La2CuSi (Amm2)

The starting structure is a calculated one from the Alexandria database (agm003192116).

How was it computed?
Our DFT code relaxed the cell in r2SCAN, with our DFT code's soft PAW datasets, plane waves to 500 eV, Gaussian smearing of 0.1 eV. A copy was also relaxed with PBEsol (our DFT code).

Computing times, on virtual CPUs of a shared AMD EPYC server
Method | k-points | One run
r2SCAN (our DFT code) | 10×10×10 | 2 min on 1 CPU
PBEsol (our DFT code) | 10×10×10 | 69 s on 1 CPU
r2SCAN+SOC (our DFT code) | 10×10×10 | 2.7 min on 2 CPUs
HSE06 (our DFT code) | 8×8×8 | 98 s on 4 CPUs
HISS+SOC (our DFT code) | 8×8×8 | 3.4 min on 16 CPUs
One run is the wall time to compute the 4-atom cell from scratch, at fixed geometry with those k-points, plus any analysis of its bands, orbitals and charges, which differs between methods.

The plasma energy is the unscreened one, from the bands' slopes on the Fermi surface, which was sampled on a fine grid of its own, and not on the k-mesh. It is not the plasmon's energy, which is shifted by transitions between bands. Among metals that have been measured, Drude fits to optical data mostly come within 10% of such values for simple and noble metals. They are up to about 40% lower for transition metals and their compounds, and lower still for strongly correlated ones. The mean over directions is a root mean square. The product ρλ of resistivity and mean free path follows from the Fermi surface alone, which was sampled on a fine grid of its own, and not on the k-mesh. It assumes one mean free path λ for all electrons, and gives neither ρ nor λ by itself. The smaller it is, the less resistivity a thin film's or wire's surfaces add. As a guide to real films it is rough: among metals that have been measured, fits to resistivity against thickness match it for some, and are larger for most, at times tenfold. The mean over directions is a harmonic one.

Where are the atoms?
data_La2CuSi
_symmetry_space_group_name_H-M 'Amm2'
_symmetry_Int_Tables_number 38
_cell_length_a 4.234
_cell_length_b 4.411
_cell_length_c 10.911
_cell_angle_alpha 90
_cell_angle_beta 90
_cell_angle_gamma 90
loop_
_atom_site_label
_atom_site_fract_x
_atom_site_fract_y
_atom_site_fract_z
Si1 0.5 0 0.4209
Cu1 0 0 0.3016
La1 0 0 0.9998
La2 0.5 0 0.7157

What does the calculation predict?
Property | Method and value
Formation energy (eV/atom) | r2SCAN gives −0.498, PBEsol gives −0.457
Volume per atom (Å³) | r2SCAN gives 25.47, PBEsol gives 24.08
Drude plasma energy (mean over directions), in eV | r2SCAN gives 2.94, PBEsol gives 2.94
Resistivity times mean free path, ρλ (mean over directions), in 10⁻¹⁶ Ω m² | r2SCAN gives 16.8, PBEsol gives 16.9

It has no band gap in r2SCAN. It has none in HSE06 or HISS+SOC either. PBEsol in the program GPAW has no result, as it didn't converge within the allowed steps.

What is known of its stability?
At 0 K, r2SCAN finds no imaginary vibration in a supercell of 108 atoms.